Relaxed structures: GeO2

In GeO2, one Ge atom in 8 was replaced by Li, Ni or Te. All runs used one cell of 24 atoms, in which the atoms and the lattice relaxed.

GeO2 (Pbcn), relaxed in r2SCAN+rVV10:
{"group": "Pbcn", "cell": {"a": 4.299, "b": 5.315, "c": 4.763}, "sites": [["Ge", "4c", 0, 0.1581, 0.25], ["O", "8d", 0.2324, 0.1129, 0.5793]]}

Li substituting for Ge in GeO2 (Pbcn), 1 in 8, spin-polarized, relaxed in r2SCAN:
24
Lattice="-4.2995 0 -4.8074 4.2773 0 -4.7886 4.2884 -5.4303 0.0094" pbc="T T T"
Ge 2.125 -3.551 -8.392
Ge 0.035 -0.867 -8.336
O 3.294 -4.806 -7.666
O 3.152 -2.14 -7.571
O 1.158 -3.387 -6.781
O 1.06 -0.68 -6.818
Li 4.275 -4.519 -5.988
Ge 2.139 -1.874 -5.975
O -1.186 -3.387 -5.214
O -1.088 -0.68 -5.177
O 3.283 -0.617 -5.171
O 3.055 -3.274 -5.136
O 0.947 -4.789 -4.354
O 1.089 -2.056 -4.415
O 5.397 -2.14 -4.405
O 5.255 -4.806 -4.311
Ge -0.063 -0.867 -3.659
Ge 2.136 -3.485 -3.594
O 3.325 -4.789 -2.833
O 3.183 -2.056 -2.773
O 1.217 -3.274 -2.051
O 0.989 -0.617 -2.017
Ge 4.286 -4.626 -1.19
Ge 2.133 -1.874 -1.213

Li substituting for Ge in GeO2 (Pbcn), 1 in 8, spin-polarized, relaxed in PBEsol:
24
Lattice="-4.2671 0 -4.825 4.2841 0 -4.8411 4.2756 -5.4448 -0.008" pbc="T T T"
Ge 2.153 -3.637 -8.462
Ge 0.038 -0.827 -8.392
O 3.314 -4.837 -7.713
O 3.181 -2.148 -7.653
O 1.083 -0.667 -6.864
O 1.186 -3.388 -6.831
Li 4.286 -4.536 -6.049
Ge 2.164 -1.882 -6.038
O -1.165 -3.388 -5.251
O 3.099 -3.27 -5.181
O -1.062 -0.667 -5.218
O 3.301 -0.612 -5.226
O 1.1 -2.075 -4.464
O 1.013 -4.818 -4.424
O 5.259 -4.837 -4.386
O 5.391 -2.148 -4.446
Ge -0.017 -0.827 -3.691
Ge 2.144 -3.49 -3.629
O 3.275 -4.818 -2.834
O 3.188 -2.075 -2.794
O 1.189 -3.27 -2.077
O 0.987 -0.612 -2.031
Ge 4.278 -4.627 -1.216
Ge 2.124 -1.882 -1.22

Li substituting for Ge in GeO2 (Pbcn), 1 in 8, spin-polarized, relaxed in r2SCAN+rVV10:
24
Lattice="-4.2816 0 -4.798 4.2621 0 -4.7816 4.2719 -5.4187 0.0082" pbc="T T T"
Ge 2.119 -3.546 -8.378
Ge 0.035 -0.861 -8.318
O 3.28 -4.798 -7.646
O 3.145 -2.137 -7.561
O 1.153 -3.377 -6.77
O 1.063 -0.672 -6.806
Li 4.26 -4.515 -5.979
Ge 2.134 -1.87 -5.965
O -1.177 -3.377 -5.205
O -1.087 -0.672 -5.169
O 3.269 -0.612 -5.16
O 3.054 -3.268 -5.13
O 1.085 -2.056 -4.409
O 5.374 -2.137 -4.397
O 0.948 -4.78 -4.348
O 5.239 -4.798 -4.313
Ge -0.06 -0.861 -3.656
Ge 2.129 -3.481 -3.588
O 3.309 -4.78 -2.828
O 3.173 -2.056 -2.767
O 1.203 -3.268 -2.047
O 0.988 -0.612 -2.017
Ge 4.269 -4.614 -1.189
Ge 2.123 -1.87 -1.212

Li substituting for Ge in GeO2 (Pbcn), 1 in 8, spin-polarized, relaxed in HSE06:
24
Lattice="-4.3006 0 -4.7614 4.3216 0 -4.7814 4.3111 -5.4372 -0.01" pbc="T T T"
Ge 2.174 -3.497 -8.355
Ge 0.101 -0.9 -8.298
O 3.339 -4.801 -7.64
O 3.206 -2.156 -7.527
O 1.103 -0.68 -6.81
O 1.207 -3.398 -6.746
Li 4.324 -4.571 -5.974
Ge 2.151 -1.845 -5.949
O -1.181 -3.398 -5.183
O 3.33 -0.624 -5.152
O 3.073 -3.285 -5.14
O -1.077 -0.68 -5.118
O 5.443 -2.156 -4.422
O 1.124 -2.054 -4.382
O 0.927 -4.775 -4.315
O 5.309 -4.801 -4.308
Ge 2.163 -3.51 -3.584
Ge -0.074 -0.9 -3.63
O 3.399 -4.775 -2.852
O 3.203 -2.054 -2.785
O 1.254 -3.285 -2.027
O 0.997 -0.624 -2.015
Ge 4.314 -4.636 -1.203
Ge 2.176 -1.845 -1.218

Ni substituting for Ge in GeO2 (Pbcn), 1 in 8, relaxed in r2SCAN:
24
Lattice="-4.3099 0 -4.781 4.2813 0 -4.7556 4.2956 -5.3106 0.0127" pbc="T T T"
Ge 2.123 -3.48 -8.338
Ge -0.034 -0.822 -8.336
O 3.269 -4.716 -7.514
O 3.114 -2.034 -7.531
O 1.132 -3.247 -6.769
O 0.98 -0.586 -6.762
Ni 4.278 -4.54 -5.948
Ge 2.155 -1.834 -5.937
O -1.168 -3.247 -5.152
O -1.016 -0.586 -5.159
O 3.154 -3.256 -5.121
O 3.283 -0.595 -5.129
O 0.98 -4.712 -4.394
O 5.287 -4.716 -4.381
O 1.139 -2.058 -4.389
O 5.442 -2.034 -4.364
Ge 2.137 -3.516 -3.57
Ge -0.001 -0.822 -3.585
O 3.135 -2.058 -2.75
O 3.294 -4.712 -2.746
O 1.121 -3.256 -2.018
O 0.991 -0.595 -2.011
Ge 4.292 -4.469 -1.179
Ge 2.119 -1.834 -1.203

Ni substituting for Ge in GeO2 (Pbcn), 1 in 8, relaxed in PBEsol:
24
Lattice="-4.3249 0 -4.8006 4.2931 0 -4.7724 4.309 -5.3277 0.0141" pbc="T T T"
Ge 2.127 -3.497 -8.369
Ge -0.035 -0.827 -8.365
O 3.122 -2.046 -7.557
O 3.275 -4.739 -7.533
O 1.131 -3.251 -6.796
O 0.985 -0.575 -6.788
Ni 4.289 -4.552 -5.969
Ge 2.161 -1.838 -5.958
O -1.17 -3.251 -5.17
O -1.025 -0.575 -5.178
O 3.172 -3.26 -5.136
O 3.289 -0.59 -5.142
O 0.984 -4.735 -4.415
O 5.303 -4.739 -4.405
O 1.138 -2.075 -4.409
O 5.456 -2.046 -4.381
Ge 2.143 -3.532 -3.583
Ge -0.004 -0.827 -3.601
O 3.301 -4.735 -2.751
O 3.148 -2.075 -2.757
O 1.113 -3.26 -2.03
O 0.996 -0.59 -2.024
Ge 4.305 -4.481 -1.183
Ge 2.125 -1.838 -1.208

Ni substituting for Ge in GeO2 (Pbcn), 1 in 8, relaxed in r2SCAN+rVV10:
24
Lattice="-4.298 0 -4.7725 4.2704 0 -4.7479 4.2842 -5.2996 0.0123" pbc="T T T"
Ge 2.118 -3.473 -8.324
Ge -0.032 -0.822 -8.321
O 3.26 -4.707 -7.501
O 3.109 -2.032 -7.518
O 1.127 -3.238 -6.757
O 0.98 -0.582 -6.75
Ni 4.267 -4.528 -5.938
Ge 2.15 -1.828 -5.928
O -1.014 -0.582 -5.15
O -1.162 -3.238 -5.143
O 3.148 -3.249 -5.114
O 3.273 -0.592 -5.12
O 0.98 -4.704 -4.387
O 5.274 -4.707 -4.375
O 1.135 -2.056 -4.382
O 5.425 -2.032 -4.358
Ge 2.132 -3.509 -3.564
Ge -0.002 -0.822 -3.58
O 3.284 -4.704 -2.741
O 3.129 -2.056 -2.746
O 1.115 -3.249 -2.014
O 0.991 -0.592 -2.008
Ge 4.281 -4.459 -1.178
Ge 2.114 -1.828 -1.2

Ni substituting for Ge in GeO2 (Pbcn), 1 in 8, relaxed in HSE06:
24
Lattice="-4.3065 0 -4.7701 4.2757 0 -4.7429 4.2911 -5.2977 0.0136" pbc="T T T"
Ge 2.119 -3.469 -8.317
Ge -0.036 -0.821 -8.315
O 3.272 -4.7 -7.49
O 3.106 -2.026 -7.513
O 1.131 -3.239 -6.753
O 0.969 -0.581 -6.74
Ni 4.272 -4.532 -5.932
Ge 2.155 -1.83 -5.921
O -1.007 -0.581 -5.152
O 3.144 -3.259 -5.115
O -1.169 -3.239 -5.139
O 3.281 -0.595 -5.115
O 0.974 -4.699 -4.382
O 5.272 -4.7 -4.374
O 1.142 -2.052 -4.377
O 5.438 -2.026 -4.351
Ge 2.134 -3.508 -3.561
Ge -0.002 -0.821 -3.576
O 3.294 -4.699 -2.739
O 3.127 -2.052 -2.745
O 1.124 -3.259 -2.006
O 0.987 -0.595 -2.006
Ge 4.287 -4.458 -1.175
Ge 2.114 -1.83 -1.2

Te substituting for Ge in GeO2 (Pbcn), 1 in 8, relaxed in r2SCAN:
24
Lattice="-4.3588 0 -4.8415 4.4937 0 -4.9632 4.4263 -5.3889 -0.0609" pbc="T T T"
Ge 0.107 -0.89 -8.682
Ge 2.331 -3.533 -8.61
O 3.462 -4.846 -7.958
O 3.337 -2.132 -7.733
O 1.144 -0.657 -7.05
O 1.309 -3.328 -6.965
Te 4.511 -4.495 -6.189
Ge 2.227 -1.848 -6.134
O 3.474 -0.623 -5.41
O -1.141 -3.328 -5.291
O 3.156 -3.173 -5.203
O -0.975 -0.657 -5.206
O 5.684 -2.132 -4.644
O 1.065 -4.777 -4.52
O 1.179 -2.033 -4.524
O 5.559 -4.846 -4.42
Ge 2.264 -3.5 -3.707
Ge 0.061 -0.89 -3.574
O 3.462 -4.777 -2.894
O 3.349 -2.033 -2.89
O 1.371 -3.173 -2.212
O 1.054 -0.623 -2.004
Ge 4.443 -4.527 -1.286
Ge 2.3 -1.848 -1.281

Te substituting for Ge in GeO2 (Pbcn), 1 in 8, relaxed in PBEsol:
24
Lattice="-4.3725 0 -4.8577 4.5052 0 -4.9774 4.4389 -5.4077 -0.0599" pbc="T T T"
Ge 0.106 -0.896 -8.707
Ge 2.336 -3.548 -8.636
O 3.467 -4.87 -7.973
O 3.35 -2.148 -7.751
O 1.149 -0.653 -7.08
O 1.31 -3.334 -6.99
Te 4.522 -4.501 -6.207
Ge 2.231 -1.849 -6.157
O 3.48 -0.618 -5.423
O -1.144 -3.334 -5.304
O 3.179 -3.179 -5.222
O -0.983 -0.653 -5.214
O 5.694 -2.148 -4.663
O 1.071 -4.798 -4.536
O 1.183 -2.051 -4.542
O 5.577 -4.87 -4.44
Ge 2.269 -3.512 -3.718
Ge 0.06 -0.896 -3.587
O 3.468 -4.798 -2.9
O 3.356 -2.051 -2.894
O 1.359 -3.179 -2.215
O 1.059 -0.618 -2.013
Ge 4.455 -4.54 -1.289
Ge 2.307 -1.849 -1.28

Te substituting for Ge in GeO2 (Pbcn), 1 in 8, relaxed in r2SCAN+rVV10:
24
Lattice="-4.3455 0 -4.8316 4.482 0 -4.9549 4.4138 -5.3773 -0.0617" pbc="T T T"
Ge 0.11 -0.89 -8.665
Ge 2.326 -3.526 -8.594
O 3.453 -4.839 -7.944
O 3.332 -2.129 -7.719
O 1.306 -3.32 -6.952
O 1.146 -0.654 -7.04
Te 4.499 -4.479 -6.178
Ge 2.222 -1.841 -6.122
O 3.463 -0.619 -5.401
O -1.136 -3.32 -5.281
O 3.153 -3.163 -5.192
O -0.975 -0.654 -5.193
O 5.666 -2.129 -4.638
O 1.066 -4.768 -4.512
O 1.174 -2.032 -4.518
O 5.546 -4.839 -4.412
Ge 2.258 -3.496 -3.701
Ge 0.061 -0.89 -3.568
O 3.45 -4.768 -2.889
O 3.342 -2.032 -2.884
O 1.363 -3.163 -2.209
O 1.053 -0.619 -2
Ge 4.431 -4.516 -1.285
Ge 2.295 -1.841 -1.279

Te substituting for Ge in GeO2 (Pbcn), 1 in 8, relaxed in HSE06:
24
Lattice="-4.3575 0 -4.8312 4.4909 0 -4.9513 4.4242 -5.3754 -0.0601" pbc="T T T"
Ge 0.105 -0.887 -8.665
Ge 2.329 -3.524 -8.59
O 3.462 -4.831 -7.937
O 3.329 -2.122 -7.718
O 1.136 -0.654 -7.026
O 1.308 -3.32 -6.949
Te 4.508 -4.495 -6.174
Ge 2.226 -1.846 -6.117
O 3.474 -0.624 -5.399
O -1.142 -3.32 -5.279
O 3.145 -3.17 -5.192
O -0.969 -0.654 -5.202
O 5.686 -2.122 -4.63
O 1.058 -4.764 -4.509
O 1.178 -2.023 -4.511
O 5.553 -4.831 -4.412
Ge 2.262 -3.489 -3.698
Ge 0.062 -0.887 -3.564
O 3.466 -4.764 -2.888
O 3.346 -2.023 -2.886
O 1.379 -3.17 -2.205
O 1.05 -0.624 -1.998
Ge 4.441 -4.515 -1.283
Ge 2.298 -1.846 -1.28
